Computed properties of Zr4C3O (Cmmm)

Zr4C3O was built from Ti4C3O (Cmmm) by replacing Ti by Zr.

Method
The DFT code relaxed the cell in r2SCAN, with the DFT code's soft PAW datasets, plane waves to 500 eV, Gaussian smearing of 0.1 eV. A copy was also relaxed with PBEsol.

Computing times, on virtual CPUs of a shared AMD EPYC server
Method | k-points | One run
r2SCAN | 8×8×13 | 65 s on 1 CPU
PBEsol | 8×8×13 | 45 s on 1 CPU
r2SCAN+rVV10 | 8×8×13 | 41 s on 1 CPU
HSE06 | 7×7×11 | 43 s on 6 CPUs
One run is the wall time to compute the 8-atom cell from scratch, at fixed geometry with those k-points, plus any analysis of its bands, orbitals and charges, which differs between methods.

The formation energy's elemental references include diamond-cubic C. The resistivity is only the part that phonons cause in a perfect, ordered crystal, by the Boltzmann equation with harmonic phonons and no thermal expansion. In tests, half of 74 compounds measured 1.1 to 2 times r2SCAN's value, or 1.2 to 2.1 times PBEsol's, in part from their defects. A quarter measured more, carbides often several times as much, and a few about a third less than was computed. Oxides are less sure: in IrO₂, both functionals give only about a quarter of a clean crystal's value. The mean over directions is the inverse of the mean conductivity, and is near a polycrystal's value.

Structure
data_Zr4C3O
_symmetry_space_group_name_H-M 'Cmmm'
_symmetry_Int_Tables_number 65
_cell_length_a 6.647
_cell_length_b 9.348
_cell_length_c 3.304
_cell_angle_alpha 90
_cell_angle_beta 90
_cell_angle_gamma 90
loop_
_atom_site_label
_atom_site_fract_x
_atom_site_fract_y
_atom_site_fract_z
C1 0 0.5 0.5
C2 0.25 0.25 0
O1 0 0 0.5
Zr1 0.2613 0 0
Zr2 0 0.2529 0.5

Properties
Formation energy (eV/atom): r2SCAN gives −1.577, PBEsol gives −1.457
Volume per atom (Å³): r2SCAN gives 12.83, PBEsol gives 12.51
Resistivity from phonons at 300 K (mean over directions), in μΩ cm: r2SCAN gives 17.6, PBEsol gives 16.3
Bulk modulus (GPa): PBEsol gives 233

It has no band gap in r2SCAN, and the states at the Fermi level are mainly Zr d and C p. It has none in HSE06 either.

Stability
At 0 K, r2SCAN finds no imaginary vibration in a supercell of 128 atoms.